Relaxed structures: TaO

In TaO, one Ta atom in 12 was replaced by Mo or Sb. All runs used one cell of 24 atoms, in which the atoms and the lattice relaxed.

TaO (Pm-3m), relaxed in r2SCAN:
{"group": "Pm-3m", "cell": {"a": 4.208}, "sites": [["O", "3d", 0, 0, 0.5], ["Ta", "3c", 0, 0.5, 0.5]]}

TaO (Pm-3m), relaxed in HISS:
{"group": "Pm-3m", "cell": {"a": 4.193}, "sites": [["O", "3d", 0, 0, 0.5], ["Ta", "3c", 0, 0.5, 0.5]]}

TaO (Pm-3m), relaxed in HSE06:
{"group": "Pm-3m", "cell": {"a": 4.201}, "sites": [["O", "3d", 0, 0, 0.5], ["Ta", "3c", 0, 0.5, 0.5]]}

Mo substituting for Ta in TaO (Pm-3m), 1 in 12, spin-polarized, relaxed in r2SCAN:
{"group": "I4/mmm", "cell": {"a": 8.416, "c": 8.382}, "sites": [["Mo", "2a", 0, 0, 0], ["O", "8f", 0.25, 0.25, 0.25], ["O", "8i", 0, 0.2526, 0], ["O", "8j", 0, 0.2495, 0.5], ["Ta", "2b", 0, 0, 0.5], ["Ta", "4c", 0, 0.5, 0], ["Ta", "16n", 0, 0.2512, 0.2484]]}

Mo substituting for Ta in TaO (Pm-3m), 1 in 12, spin-polarized, relaxed in PBEsol:
{"group": "I4/mmm", "cell": {"a": 8.375, "c": 8.348}, "sites": [["Mo", "2a", 0, 0, 0], ["O", "8f", 0.25, 0.25, 0.25], ["O", "8i", 0, 0.2516, 0], ["O", "8j", 0, 0.2494, 0.5], ["Ta", "2b", 0, 0, 0.5], ["Ta", "4c", 0, 0.5, 0], ["Ta", "16n", 0, 0.2505, 0.2484]]}

Mo substituting for Ta in TaO (Pm-3m), 1 in 12, spin-polarized, relaxed in HISS:
{"group": "I4/mmm", "cell": {"a": 8.386, "c": 8.341}, "sites": [["Mo", "2a", 0, 0, 0], ["O", "8f", 0.25, 0.25, 0.25], ["O", "8i", 0, 0.2529, 0], ["O", "8j", 0, 0.2495, 0.5], ["Ta", "2b", 0, 0, 0.5], ["Ta", "4c", 0, 0.5, 0], ["Ta", "16n", 0, 0.2513, 0.2484]]}

Mo substituting for Ta in TaO (Pm-3m), 1 in 12, spin-polarized, relaxed in HSE06:
{"group": "I4/mmm", "cell": {"a": 8.401, "c": 8.363}, "sites": [["Mo", "2a", 0, 0, 0], ["O", "8f", 0.25, 0.25, 0.25], ["O", "8i", 0, 0.2525, 0], ["O", "8j", 0, 0.2495, 0.5], ["Ta", "2b", 0, 0, 0.5], ["Ta", "4c", 0, 0.5, 0], ["Ta", "16n", 0, 0.2511, 0.2484]]}

Sb substituting for Ta in TaO (Pm-3m), 1 in 12, relaxed in r2SCAN:
{"group": "I4/mmm", "cell": {"a": 8.569, "c": 8.335}, "sites": [["O", "8f", 0.25, 0.25, 0.25], ["O", "8i", 0, 0.2669, 0], ["O", "8j", 0, 0.2487, 0.5], ["Sb", "2a", 0, 0, 0], ["Ta", "2b", 0, 0, 0.5], ["Ta", "4c", 0, 0.5, 0], ["Ta", "16n", 0, 0.2531, 0.2496]]}

Sb substituting for Ta in TaO (Pm-3m), 1 in 12, relaxed in PBEsol:
{"group": "I4/mmm", "cell": {"a": 8.534, "c": 8.306}, "sites": [["O", "8f", 0.25, 0.25, 0.25], ["O", "8i", 0, 0.2667, 0], ["O", "8j", 0, 0.2489, 0.5], ["Sb", "2a", 0, 0, 0], ["Ta", "2b", 0, 0, 0.5], ["Ta", "4c", 0, 0.5, 0], ["Ta", "16n", 0, 0.253, 0.2495]]}

Sb substituting for Ta in TaO (Pm-3m), 1 in 12, relaxed in HSE06:
{"group": "I4/mmm", "cell": {"a": 8.554, "c": 8.314}, "sites": [["O", "8f", 0.25, 0.25, 0.25], ["O", "8i", 0, 0.2665, 0], ["O", "8j", 0, 0.2488, 0.5], ["Sb", "2a", 0, 0, 0], ["Ta", "2b", 0, 0, 0.5], ["Ta", "4c", 0, 0.5, 0], ["Ta", "16n", 0, 0.2533, 0.2494]]}
